Computed properties of In3Ga2AsBi4 (Imm2)

This crystal was modelled from In3Ga2AsSb4 (Imm2; itself made from InSb by substitution) by replacing Sb by Bi.

Method
Structure relaxed by r2SCAN in our DFT code. Relaxed separately: PBEsol (our DFT code).

Computing times, on virtual CPUs of a shared AMD EPYC server
Method | k-points | One run
r2SCAN (our DFT code) | 7×7×7 | 2 min on 2 CPUs
PBEsol (our DFT code) | 7×7×7 | 3.2 min on 1 CPU
SCAN+rVV10 (VASP) | 7×7×7 | not given
HSE06 (our DFT code) | 7×7×7 | 2 min on 16 CPUs
One run is the wall time to compute the 10-atom cell from scratch, at fixed geometry with those k-points, plus any analysis of its bands, orbitals and charges, which differs between methods.

For the thermal conductivity, force constants were fitted to randomly displaced supercells, with k-meshes of their own, for the phonons' Boltzmann equation with three-phonon, four-phonon and isotope scattering. The crystal is perfect, ordered and at its 0 K volume, and conduction and scattering by electrons are left out. With r2SCAN or PBEsol, half of about 90 measured crystals came within a fifth and nine in ten within a factor of 2, not counting the softest and most anharmonic, for which no value is given. Where a gap was too narrow for Born charges, long-range dipole forces are left out, which in tests changed a value by up to about 10%. A random alloy can conduct several times less than an ordered one, and tens of times less if its masses differ widely. A learned potential lacks long-range dipole forces, and is typically 10 to 25% from DFT.

Structure
{"space_group": "Imm2 (No. 44)", "abc_angstrom": [4.567, 4.571, 32.387], "angles": [90, 90, 90], "sites": [["Ga", "2a", 0, 0, 0.0003], ["Ga", "2a", 0, 0, 0.4038], ["As", "2b", 0, 0.5, 0.1475], ["In", "2a", 0, 0, 0.8009], ["In", "2a", 0, 0, 0.1922], ["In", "2a", 0, 0, 0.6027], ["Bi", "2b", 0, 0.5, 0.3559], ["Bi", "2b", 0.5, 0, 0.2468], ["Bi", "2b", 0.5, 0, 0.048], ["Bi", "2b", 0.5, 0, 0.452]]}

Stability
At 0 K, r2SCAN finds no imaginary vibration at the zone centre.

Properties
Formation energy (eV/atom): r2SCAN gives −0.093, PBEsol gives 0.028
Volume per atom (Å³): r2SCAN gives 33.80, PBEsol gives 33.39
Mean lattice thermal conductivity at 300 K (W/(m K)): r2SCAN gives 3.9, PBEsol gives 2.3
Bulk modulus (GPa): PBEsol gives 41

It has no band gap in r2SCAN. It has none in HSE06 either. The machine-learned potential PET-MAD-S 1.6 disagrees on the mean lattice thermal conductivity at 300 K, giving 6.0 W/(m K).